Zr3Ni3Ge2Si (P-62m)

Zr3Ni3Ge2Si was modelled from Hf3Ru3Ge2Si (P-62m) by replacing Hf by Zr, then replacing Ru by Ni.

Method
We optimised the atoms and lattice with plane-wave r2SCAN in our DFT code, keeping the symmetry. For comparison we relaxed it with PBEsol (our DFT code) and the machine-learned potential MACE-MPA-0.

Computing times, on virtual CPUs of a shared Intel Xeon server
Method | k-points | One run
r2SCAN (our DFT code) | 5×5×9 | 2.2 min on 1 CPU
r2SCAN (VASP) | 5×5×9 | not given
PBEsol (our DFT code) | 5×5×9 | 70 s on 1 CPU
r2SCAN+rVV10 (our DFT code) | 5×5×9 | 2.4 min on 1 CPU
HSE06 (our DFT code) | 5×5×9 | 4.4 min on 6 CPUs
MACE-MPA-0 | n/a | under 1 s on 1 CPU
PBEsol+DMFT (w2dynamics) | 10×8×8 | not given
One run is the wall time to compute the 9-atom cell from scratch, at fixed geometry with those k-points, plus any analysis of its bands, orbitals and charges, which differs between methods. DMFT's k-points and times are for primitive cells, which can have fewer atoms, and one run covers its bands and all the iterations of its loop.

The properties listed below are for a state with no moment on Ni.

Structure
data_Zr3Ni3Ge2Si
_symmetry_space_group_name_H-M 'P-62m'
_symmetry_Int_Tables_number 189
_cell_length_a 6.461
_cell_length_b 6.461
_cell_length_c 3.813
_cell_angle_alpha 90
_cell_angle_beta 90
_cell_angle_gamma 120
loop_
_atom_site_label
_atom_site_fract_x
_atom_site_fract_y
_atom_site_fract_z
Si1 0 0 0
Ge1 0.3333 0.6667 0.5
Ni1 0 0.2377 0.5
Zr1 0 0.5854 0

Stability
At 0 K, PBEsol finds no imaginary vibration at the zone centre.

Properties
Formation energy (eV/atom): r2SCAN gives −0.801, PBEsol gives −0.847, MACE-MPA-0 gives −0.772
Volume per atom (Å³): r2SCAN gives 15.31, PBEsol gives 15.01, MACE-MPA-0 gives 15.57
Bulk modulus (GPa): PBEsol gives 169, MACE-MPA-0 gives 163
Shear modulus (GPa): PBEsol gives 82, MACE-MPA-0 gives 80
Debye temperature from elasticity (K): PBEsol gives 441, MACE-MPA-0 gives 438
Highest TO phonon at Γ (cm⁻¹): PBEsol gives 335, MACE-MPA-0 gives 309

It has no band gap in r2SCAN. It has none in HSE06 either. Dynamical mean-field theory (PBEsol+DMFT in w2dynamics; U = 8.5 eV and J = 0.93 eV on Ni d) describes the paramagnet at 600 K. Such results depend on U and J. The paramagnet is a Fermi liquid. It has a mass enhancement of 1.2 and no large unscreened d moment.